Computed properties of BaPbBiSbS6 (Cm)

BaPbBiSbS6 was built from Ba2BiSbS6 (C2/m; itself made from Ba2BiSbO6 by substitution) by replacing 50% of the Ba by Pb in an ordered pattern.

The geometry is from PBE (GPAW, 550 eV cutoff) under symmetry constraints. Single-point runs followed with r2SCAN (VASP). Values from the machine-learned potential PET-MAD-S 1.6 follow a separate relaxation.

Computing times, on virtual CPUs of a shared server
Method | k-points | One run
PBE (GPAW) | 6×6×5 | 3 min on 6 CPUs
r2SCAN (VASP) | 6×6×5 | not given
PET-MAD-S 1.6 | n/a | under 1 s on 1 CPU
One run is the wall time to compute the 10-atom cell from scratch, at fixed geometry with those k-points, plus any analysis of its bands, orbitals and charges, which differs between methods.

A machine-learned potential finds that this structure, once disturbed, distorts and gains at least 17 meV per atom. The density of states is a broadened average over interpolated bands, and can be 20% or more from the value at the Fermi level itself. The formation energy's elemental references include the S8 molecule.

data_BaPbBiSbS6
_symmetry_space_group_name_H-M 'Cm'
_symmetry_Int_Tables_number 8
_cell_length_a 12.254
_cell_length_b 7.184
_cell_length_c 7.41
_cell_angle_alpha 90
_cell_angle_beta 123.87
_cell_angle_gamma 90
loop_
_atom_site_label
_atom_site_fract_x
_atom_site_fract_y
_atom_site_fract_z
S1 0.4382 0.2577 0.6609
S2 0.0692 0.2661 0.319
S3 0.263 0 0.1667
S4 0.7299 0 0.8454
Sb1 0.4969 0 0.4976
Pb1 0.7536 0 0.294
Ba1 0.2431 0 0.7305
Bi1 0.9987 0 0.006

At 0 K, PET-MAD-S 1.6 finds it unstable, with imaginary vibration at the zone centre (down to 51i cm⁻¹).

Method | Formation energy (eV/atom) | Volume per atom (Å³) | Density of states within 0.4 eV of E_F (states/eV per atom)
PBE | −0.576 | 27.08 | 0.26
PET-MAD-S 1.6 | −0.748 | 26.59 | n/a
r2SCAN | n/a | n/a | 0.18

It has no band gap in PBE, and the states at the Fermi level are mainly S p.